Relaxed structures: C

In pure C, every C atom was replaced by Si or Sn. Each began in the structure of C, and the atoms and the lattice relaxed within its symmetry.

Si (P63/mmc), relaxed in LDA (CP2K):
{"group": "P6_3/mmc", "cell": {"a": 3.802, "c": 12.492}, "sites": [["Si", "4e", 0, 0, 0.0932], ["Si", "4f", "1/3", "2/3", 0.1559]]}

Sn (P63/mmc), relaxed in LDA (CP2K):
{"group": "P6_3/mmc", "cell": {"a": 4.527, "c": 14.843}, "sites": [["Sn", "4e", 0, 0, 0.0933], ["Sn", "4f", "1/3", "2/3", 0.1559]]}
